Relaxed structures: Cu3Zn

In Cu3Zn, one Zn atom in 6 was replaced by Al, Ni or Au. All runs used one cell of 24 atoms, in which the atoms and the lattice relaxed.

Cu3Zn (P63/mmc), relaxed in r2SCAN (VASP):
{"group": "P6_3/mmc", "cell": {"a": 5.128, "c": 4.193}, "sites": [["Cu", "6h", 0.1653, 0.3306, 0.75], ["Zn", "2c", "1/3", "2/3", 0.25]]}

Cu3Zn (P63/mmc), relaxed in PBEsol (VASP):
{"group": "P6_3/mmc", "cell": {"a": 5.106, "c": 4.182}, "sites": [["Cu", "6h", 0.1653, 0.3307, 0.75], ["Zn", "2c", "1/3", "2/3", 0.25]]}

Al substituting for Zn in Cu3Zn (P63/mmc), 1 in 6, relaxed in r2SCAN (VASP):
{"group": "R32", "cell": {"a": 8.888, "c": 12.592}, "sites": [["Al", "3b", 0, 0, 0.5], ["Cu", "9d", 0, 0.8322, 0], ["Cu", "9e", 0, 0.5012, 0.5], ["Cu", "18f", 0.0001, 0.5015, 0.1665], ["Cu", "18f", 0.0001, 0.8322, 0.6664], ["Zn", "6c", 0, 0, 0.1669], ["Zn", "9d", 0, 0.3329, 0]]}

Al substituting for Zn in Cu3Zn (P63/mmc), 1 in 6, relaxed in PBEsol (VASP):
{"group": "R32", "cell": {"a": 8.857, "c": 12.548}, "sites": [["Al", "3a", 0, 0, 0], ["Cu", "9d", 0, 0.501, 0], ["Cu", "9e", 0, 0.8323, 0.5], ["Cu", "18f", 0.0001, 0.5016, 0.3334], ["Cu", "18f", 0.0001, 0.8321, 0.1665], ["Zn", "6c", 0, 0, 0.3333], ["Zn", "9e", 0, 0.3331, 0.5]]}

Ni substituting for Zn in Cu3Zn (P63/mmc), 1 in 6, relaxed in r2SCAN (VASP):
{"group": "R32", "cell": {"a": 8.851, "c": 12.526}, "sites": [["Cu", "9d", 0, 0.8312, 0], ["Cu", "9e", 0, 0.5014, 0.5], ["Cu", "18f", 0.0005, 0.8341, 0.3343], ["Cu", "18f", 0.0034, 0.5032, 0.1667], ["Ni", "3b", 0, 0, 0.5], ["Zn", "6c", 0, 0, 0.1663], ["Zn", "9d", 0, 0.3335, 0]]}

Ni substituting for Zn in Cu3Zn (P63/mmc), 1 in 6, relaxed in PBEsol (VASP):
{"group": "R32", "cell": {"a": 8.817, "c": 12.484}, "sites": [["Cu", "9d", 0, 0.8314, 0], ["Cu", "9e", 0, 0.5014, 0.5], ["Cu", "18f", 0.0004, 0.834, 0.3343], ["Cu", "18f", 0.0033, 0.5031, 0.1666], ["Ni", "3b", 0, 0, 0.5], ["Zn", "6c", 0, 0, 0.1665], ["Zn", "9d", 0, 0.3334, 0]]}

Au substituting for Zn in Cu3Zn (P63/mmc), 1 in 6, relaxed in r2SCAN (VASP):
{"group": "R32", "cell": {"a": 8.938, "c": 12.64}, "sites": [["Au", "3b", 0, 0, 0.5], ["Cu", "9d", 0, 0.8325, 0], ["Cu", "9e", 0, 0.4996, 0.5], ["Cu", "18f", 0.0006, 0.83, 0.6699], ["Cu", "18f", 0.0052, 0.5049, 0.8329], ["Zn", "6c", 0, 0, 0.1653], ["Zn", "9d", 0, 0.3339, 0]]}

Au substituting for Zn in Cu3Zn (P63/mmc), 1 in 6, relaxed in PBEsol (VASP):
{"group": "R32", "cell": {"a": 8.902, "c": 12.591}, "sites": [["Au", "3b", 0, 0, 0.5], ["Cu", "9d", 0, 0.8327, 0], ["Cu", "9e", 0, 0.4999, 0.5], ["Cu", "18f", 0.0008, 0.8302, 0.6695], ["Cu", "18f", 0.0049, 0.5045, 0.833], ["Zn", "6c", 0, 0, 0.166], ["Zn", "9d", 0, 0.3337, 0]]}
